Na2MgI4 (Cmmm)

This crystal was derived from Li2MgCl4 (Cmmm) by replacing Cl by I, then replacing Li by Na.

Structure relaxed by PBEsol in the program GPAW. Relaxed separately: the hybrid HSE06 (VASP), the machine-learned potential PET-OMAD-S+D3(BJ) and r2SCAN (VASP).

Computing times, on virtual CPUs of a shared Intel Xeon server
Method | k-points | One run
PBEsol (GPAW) | 4×4×6 | 1.8 min on 2 CPUs
r2SCAN (VASP) | 4×4×6 | not given
rMGGAC (VASP) | 4×4×6 | not given
r2SCAN0 (VASP) | 2×2×4 | not given
HSE06 (VASP) | 3×3×4 | not given
PET-OMAD-S+D3(BJ) | n/a | under 1 s on 1 CPU
One run is the wall time to compute the 7-atom cell from scratch, at fixed geometry with those k-points, plus any analysis of its bands, orbitals and charges, which differs between methods. Semilocal runs correct the energies, forces and stresses of HSE06 (VASP) for a coarse k-mesh, and a single run's time leaves them out.

Spin-orbit coupling is left out of the properties listed below, though the crystal holds I. The formation energy's elemental references include the I2 molecule. The HSE06 k-mesh is coarse, which can put its gap about 0.1 eV off.

The crystal is orthorhombic (Cmmm). Its primitive cell in extended XYZ format, in Å:
7
Lattice="4.599 -6.3144 0 4.599 6.3144 0 0 0 4.2967" pbc="T T T"
Na 2.299 3.157 0
Na 2.299 -3.157 0
Mg 4.599 0 2.148
I 2.569 0 0
I 6.629 0 0
I 4.599 -2.93 2.148
I 4.599 2.93 2.148

Na has 6 I at 3.16 to 3.17 Å; Mg has 6 I at 2.93 to 2.96 Å.

Property | PBEsol | HSE06 | PET-OMAD-S+D3(BJ) | r2SCAN
Band gap (eV) | 3.43 | 4.43 | n/a | 4.13
Formation energy (eV/atom) | −1.364 | −1.376 | −1.465 | −1.498
Volume per atom (Å³) | 35.65 | 37.06 | 32.60 | 36.22
Bulk modulus (GPa) | 13 | n/a | 15 | n/a
Harmonic-mean electron mass (m_e) | 0.302 | n/a | n/a | n/a
Harmonic-mean hole mass (m_e) | 0.77 | n/a | n/a | 0.86

In PBEsol the gap is direct; the valence edge is mainly I p; the conduction edge is mainly I s and Mg s. rMGGAC in the program VASP disagrees on the harmonic-mean electron mass, giving 0.580 m_e. r2SCAN0 typically makes a semiconductor's gap 0.7 eV too wide. The hybrid r2SCAN0 in the program VASP disagrees on the band gap, giving 5.55 eV.

At 0 K, PBEsol finds no imaginary vibration at the zone centre.